Relaxed structures: SnGeSe4

In SnGeSe4, every Ge atom was replaced by Ti, Zr or Hf. Each began in the structure of SnGeSe4, and the atoms and the lattice relaxed within its symmetry.

ZrSnSe4 (P-3m1), relaxed in PBE+D3(BJ):
{"group": "P-3m1", "cell": {"a": 3.785, "c": 12.094}, "sites": [["Se", "2d", "1/3", "2/3", 0.1305], ["Se", "2d", "1/3", "2/3", 0.633], ["Sn", "1b", 0, 0, 0.5], ["Zr", "1a", 0, 0, 0]]}

HfSnSe4 (P-3m1), held on the lattice of SnGeSe4, relaxed in PBE+D3(BJ):
{"group": "P-3m1", "cell": {"a": 3.731, "c": 11.821}, "sites": [["Hf", "1a", 0, 0, 0], ["Se", "2d", "1/3", "2/3", 0.1331], ["Se", "2d", "1/3", "2/3", 0.6366], ["Sn", "1b", 0, 0, 0.5]]}
